Tetragonal Ir3NiSi2 from first principles

This crystal was derived from Ir3NiSi2 (P-4m2) by rearranging the Ni and Ir atoms into a pattern of space group I-42d.

Method
VASP relaxed the cell in r2SCAN, with PBE PAW potentials (Si, Ni, Ir), a 450 eV cutoff, Gaussian smearing of 0.1 eV. That geometry also served for the hybrid HSE06 (VASP). A copy was also relaxed with PBEsol (VASP) and the machine-learned potential MACE-MPA-0.

Computing times, on virtual CPUs of a shared Intel Xeon server
Method | k-points | One run
r2SCAN (VASP) | 6×6×6 | not given
r2SCAN (GPAW) | 6×6×6 | 10 min on 8 CPUs
PBEsol (VASP) | 6×6×6 | not given
r2SCAN-L (VASP) | 6×6×6 | not given
HSE06 (VASP) | 6×6×6 | not given
MACE-MPA-0 | n/a | under 1 s on 1 CPU
PBEsol+DMFT (w2dynamics) | 6×6×6 | not given
One run is the wall time to compute the 12-atom cell from scratch, at fixed geometry with those k-points, plus any analysis of its bands, orbitals and charges, which differs between methods. HSE06 (VASP) takes its exact exchange from every second k-point along each axis. DMFT's k-points and times are for primitive cells, which can have fewer atoms, and one run covers its bands and all the iterations of its loop.

The properties listed below are for a state with no moment on Ni. HSE06 tends to make a metal's bands too wide and its moments too large, so a GGA is often nearer to measurement. The density of states is a broadened average over interpolated bands, and can be 20% or more from the value at the Fermi level itself.

Structure
The crystal is tetragonal (I-42d). Its primitive cell in extended XYZ format, in Å:
12
Lattice="-3.9314 3.9314 0 -3.9314 -3.9314 0 3.9314 0 5.5288" pbc="T T T"
Si -3.945 -1.952 1.361
Si -3.918 1.952 1.361
Si 1.952 -0.014 4.126
Si -1.952 0.014 4.126
Ni -3.931 0 5.508
Ni -1.966 -1.966 2.743
Ir 0 0 5.508
Ir -1.966 -1.966 0.041
Ir -1.966 -1.966 5.445
Ir -1.966 1.966 2.743
Ir 0 0 2.681
Ir -3.931 0 2.806

Properties
Property | r2SCAN | HSE06 | PBEsol | MACE-MPA-0
Formation energy (eV/atom) | −0.549 | n/a | −0.495 | −0.501
Volume per atom (Å³) | 14.24 | n/a | 14.11 | 14.46
Bulk modulus (GPa) | n/a | n/a | n/a | 210
Density of states within 0.4 eV of E_F (states/eV per atom) | 0.56 | 0.38 | 0.65 | n/a

It has no band gap in r2SCAN, and the states at the Fermi level are mainly Ir d. It has none in HSE06 either. Dynamical mean-field theory (PBEsol+DMFT in w2dynamics; U = 8.5 eV and J = 0.93 eV on Ni d) describes the paramagnet at 600 K. Such results depend on U and J. The paramagnet is a Fermi liquid. It has a mass enhancement of 1.1 and no large unscreened d moment.

Stability
At 0 K, MACE-MPA-0 finds no imaginary vibration at the zone centre.